Tetragonal Zn3CoN from first principles

This crystal was modelled from Co4N (Pm-3m) by replacing 75% of the Co by Zn in an ordered pattern.

Method
We optimised the atoms and lattice with plane-wave r2SCAN in our DFT code, keeping the symmetry. We then ran the hybrid HSE12s (VASP) on the result. For comparison we relaxed it with PBEsol (our DFT code) and the machine-learned potential SevenNet-0.

Computing times, on virtual CPUs of a shared AMD EPYC server
Method | k-points | One run
r2SCAN (our DFT code) | 9×9×10 | 49 s on 1 CPU
PBEsol (our DFT code) | 9×9×10 | 35 s on 1 CPU
r2SCAN+SOC (VASP) | 9×9×10 | not given
LAK (VASP) | 9×9×10 | not given
SCAN+rVV10 (VASP) | 9×9×10 | not given
HSE12s (VASP) | 5×5×6 | not given
SevenNet-0 | n/a | under 1 s on 1 CPU
PBEsol+DMFT (w2dynamics) | 16×14×14 | not given
One run is the wall time to compute the 5-atom cell from scratch, at fixed geometry with those k-points, plus any analysis of its bands, orbitals and charges, which differs between methods. DMFT's k-points and times are for primitive cells, which can have fewer atoms, and one run covers its bands and all the iterations of its loop.

r2SCAN tends to overstate a metal's moments. HSE12s is a refit of the screened hybrid HSE06, with more exact exchange of half the range. The density of states is a broadened average over interpolated bands, and can be 20% or more from the value at the Fermi level itself. The spins were started parallel, and another order may lie lower.

Properties
Property | Method and value
Formation energy (eV/atom) | r2SCAN gives 0.289, PBEsol gives 0.234, SevenNet-0 gives 0.166
Spin moment per atom (μB) | r2SCAN gives 0.18, HSE12s gives 0.44, PBEsol gives 0.11
Volume per atom (Å³) | r2SCAN gives 12.46, PBEsol gives 12.29, SevenNet-0 gives 12.34
Bulk modulus (GPa) | PBEsol gives 129, SevenNet-0 gives 121
Density of states at E_F (states/eV per atom) | r2SCAN gives 0.26, PBEsol gives 0.38
Shear modulus (GPa) | PBEsol gives 28, SevenNet-0 gives 21
Debye temperature from elasticity (K) | PBEsol gives 287, SevenNet-0 gives 248

It has no band gap in r2SCAN. The hybrid HSE12s in our DFT code has no result, as its electronic state failed the program's own checks. The hybrid HSE06 in our DFT code has no result, as its electronic state failed the program's own checks. Dynamical mean-field theory (PBEsol+DMFT in w2dynamics; U = 8.1 eV and J = 0.88 eV on Co d; a static U of 6 eV on N p) describes the paramagnet at 600 K. Such results depend on U and J, and some true Mott insulators stay metals. The paramagnet is a Fermi liquid. It has a mass enhancement of 1.6 and no large unscreened d moment.

Stability
At 0 K, r2SCAN finds it unstable, with imaginary vibration at the zone centre (down to 114i cm⁻¹). In r2SCAN it is unstable against its elements.

Structure
The crystal is tetragonal (P4/mmm). Its primitive cell in POSCAR format:
Zn3CoN
1.0
0 2.9301 -2.9301
0 2.9301 2.9301
3.6275 0 0
N Zn Co
1 3 1
Direct
0.5 0.5 0.5
0 0 0
0 0.5 0.5
0.5 0 0.5
0.5 0.5 0